Relaxed structures: Hf3Fe2Cu

One point defect at a time was put into Hf3Fe2Cu: Cu-on-Fe antisite; He interstitial. The perfect cell has 24 atoms. Its lattice was held, and the atoms relaxed.

Hf3Fe2Cu (P4/mmm), relaxed in r2SCAN:
{"group": "P4/mmm", "cell": {"a": 3.115, "c": 9.72}, "sites": [["Cu", "1d", 0.5, 0.5, 0.5], ["Fe", "2h", 0.5, 0.5, 0.1627], ["Hf", "1a", 0, 0, 0], ["Hf", "2g", 0, 0, 0.3241]]}

A neutral Cu-on-Fe antisite in Hf3Fe2Cu (P4/mmm), 24-atom cell, spin-polarized, relaxed in r2SCAN:
{"group": "I4mm", "cell": {"a": 6.229, "c": 19.441}, "sites": [["Cu", "2a", 0, 0, 0.0011], ["Cu", "2a", 0, 0, 0.3289], ["Cu", "2a", 0, 0, 0.5015], ["Cu", "4b", 0, 0.5, 0.001], ["Fe", "2a", 0, 0, 0.1676], ["Fe", "2a", 0, 0, 0.6656], ["Fe", "2a", 0, 0, 0.8335], ["Fe", "4b", 0, 0.5, 0.1669], ["Fe", "4b", 0, 0.5, 0.3333], ["Hf", "8c", 0.2473, 0.2473, 0.7489], ["Hf", "8c", 0.2474, 0.2474, 0.9125], ["Hf", "8c", 0.2491, 0.2491, 0.0885]]}

A neutral Cu-on-Fe antisite in Hf3Fe2Cu (P4/mmm), 24-atom cell, spin-polarized, relaxed in PBEsol:
{"group": "I4mm", "cell": {"a": 6.187, "c": 19.288}, "sites": [["Cu", "2a", 0, 0, 0.0029], ["Cu", "2a", 0, 0, 0.3301], ["Cu", "2a", 0, 0, 0.4992], ["Cu", "4b", 0, 0.5, 0.0008], ["Fe", "2a", 0, 0, 0.1685], ["Fe", "2a", 0, 0, 0.6672], ["Fe", "2a", 0, 0, 0.8309], ["Fe", "4b", 0, 0.5, 0.1682], ["Fe", "4b", 0, 0.5, 0.3315], ["Hf", "8c", 0.2466, 0.2466, 0.9126], ["Hf", "8c", 0.2479, 0.2479, 0.7492], ["Hf", "8c", 0.2499, 0.2499, 0.5882]]}
